Relaxed structures: TiW

In TiW, every Ti atom was replaced by Al, Nb, Mo or Ta. Each began in the structure of TiW, and the atoms and the lattice relaxed within its symmetry.

TiW (P3m1), unstable to distortion according to a learned potential, relaxed in r2SCAN (VASP):
{"group": "P3m1", "cell": {"a": 2.929, "c": 13.475}, "sites": [["Ti", "1a", 0, 0, 0.3215], ["Ti", "1a", 0, 0, 0.8433], ["Ti", "1b", "1/3", "2/3", 0.4988], ["W", "1b", "1/3", "2/3", 0.0046], ["W", "1c", "2/3", "1/3", 0.1595], ["W", "1c", "2/3", "1/3", 0.6723]]}

TiW (P3m1), unstable to distortion according to a learned potential, relaxed in PBEsol (VASP):
{"group": "P3m1", "cell": {"a": 2.907, "c": 13.283}, "sites": [["Ti", "1a", 0, 0, 0.324], ["Ti", "1a", 0, 0, 0.8408], ["Ti", "1b", "1/3", "2/3", 0.4998], ["W", "1b", "1/3", "2/3", 0.0029], ["W", "1c", "2/3", "1/3", 0.161], ["W", "1c", "2/3", "1/3", 0.6715]]}

AlW (P3m1), unstable to distortion according to a learned potential, relaxed in r2SCAN (VASP):
{"group": "P3m1", "cell": {"a": 2.817, "c": 13.699}, "sites": [["Al", "1a", 0, 0, 0.3343], ["Al", "1a", 0, 0, 0.8315], ["Al", "1b", "1/3", "2/3", 0.5019], ["W", "1b", "1/3", "2/3", 0.9968], ["W", "1c", "2/3", "1/3", 0.172], ["W", "1c", "2/3", "1/3", 0.6635]]}

AlW (P3m1), unstable to distortion according to a learned potential, relaxed in PBEsol (VASP):
{"group": "P3m1", "cell": {"a": 2.812, "c": 13.651}, "sites": [["Al", "1a", 0, 0, 0.333], ["Al", "1a", 0, 0, 0.8321], ["Al", "1b", "1/3", "2/3", 0.5024], ["W", "1b", "1/3", "2/3", 0.9975], ["W", "1c", "2/3", "1/3", 0.1708], ["W", "1c", "2/3", "1/3", 0.6641]]}

NbW (P3m1), unstable to distortion according to a learned potential, relaxed in r2SCAN (VASP):
{"group": "P3m1", "cell": {"a": 3.057, "c": 12.9}, "sites": [["Nb", "1a", 0, 0, 0.3283], ["Nb", "1a", 0, 0, 0.8332], ["Nb", "1b", "1/3", "2/3", 0.5064], ["W", "1b", "1/3", "2/3", 0.0038], ["W", "1c", "2/3", "1/3", 0.1598], ["W", "1c", "2/3", "1/3", 0.6685]]}

NbW (P3m1), unstable to distortion according to a learned potential, relaxed in PBEsol (VASP):
{"group": "P3m1", "cell": {"a": 3.033, "c": 12.801}, "sites": [["Nb", "1a", 0, 0, 0.3289], ["Nb", "1a", 0, 0, 0.8333], ["Nb", "1b", "1/3", "2/3", 0.5056], ["W", "1b", "1/3", "2/3", 0.0033], ["W", "1c", "2/3", "1/3", 0.1608], ["W", "1c", "2/3", "1/3", 0.6681]]}

MoW (P3m1), unstable to distortion according to a learned potential, relaxed in r2SCAN (VASP):
{"group": "P3m1", "cell": {"a": 2.997, "c": 12.543}, "sites": [["Mo", "1a", 0, 0, 0.3345], ["Mo", "1a", 0, 0, 0.8325], ["Mo", "1b", "1/3", "2/3", 0.4997], ["W", "1b", "1/3", "2/3", 0.9998], ["W", "1c", "2/3", "1/3", 0.1678], ["W", "1c", "2/3", "1/3", 0.6657]]}

MoW (P3m1), unstable to distortion according to a learned potential, relaxed in PBEsol (VASP):
{"group": "P3m1", "cell": {"a": 2.975, "c": 12.484}, "sites": [["Mo", "1a", 0, 0, 0.3349], ["Mo", "1a", 0, 0, 0.8324], ["Mo", "1b", "1/3", "2/3", 0.4994], ["W", "1b", "1/3", "2/3", 0.9995], ["W", "1c", "2/3", "1/3", 0.1682], ["W", "1c", "2/3", "1/3", 0.6656]]}

TaW (P3m1), unstable to distortion according to a learned potential, relaxed in r2SCAN (VASP):
{"group": "P3m1", "cell": {"a": 3.05, "c": 12.998}, "sites": [["Ta", "1a", 0, 0, 0.3279], ["Ta", "1a", 0, 0, 0.8337], ["Ta", "1b", "1/3", "2/3", 0.5066], ["W", "1b", "1/3", "2/3", 0.0033], ["W", "1c", "2/3", "1/3", 0.1593], ["W", "1c", "2/3", "1/3", 0.6693]]}

TaW (P3m1), unstable to distortion according to a learned potential, relaxed in PBEsol (VASP):
{"group": "P3m1", "cell": {"a": 3.03, "c": 12.888}, "sites": [["Ta", "1a", 0, 0, 0.3284], ["Ta", "1a", 0, 0, 0.8336], ["Ta", "1b", "1/3", "2/3", 0.5061], ["W", "1b", "1/3", "2/3", 0.0031], ["W", "1c", "2/3", "1/3", 0.1598], ["W", "1c", "2/3", "1/3", 0.6691]]}

MoW (P3m1), held on the lattice of TiW, relaxed in r2SCAN (VASP):
{"group": "P3m1", "cell": {"a": 2.93, "c": 13.471}, "sites": [["Mo", "1a", 0, 0, 0.3343], ["Mo", "1a", 0, 0, 0.8335], ["Mo", "1b", "1/3", "2/3", 0.4989], ["W", "1b", "1/3", "2/3", 0.9988], ["W", "1c", "2/3", "1/3", 0.1674], ["W", "1c", "2/3", "1/3", 0.667]]}

MoW (P3m1), held on the lattice of TiW, relaxed in PBEsol (VASP):
{"group": "P3m1", "cell": {"a": 2.907, "c": 13.284}, "sites": [["Mo", "1a", 0, 0, 0.3352], ["Mo", "1a", 0, 0, 0.8328], ["Mo", "1b", "1/3", "2/3", 0.4987], ["W", "1b", "1/3", "2/3", 0.9988], ["W", "1c", "2/3", "1/3", 0.1684], ["W", "1c", "2/3", "1/3", 0.6661]]}
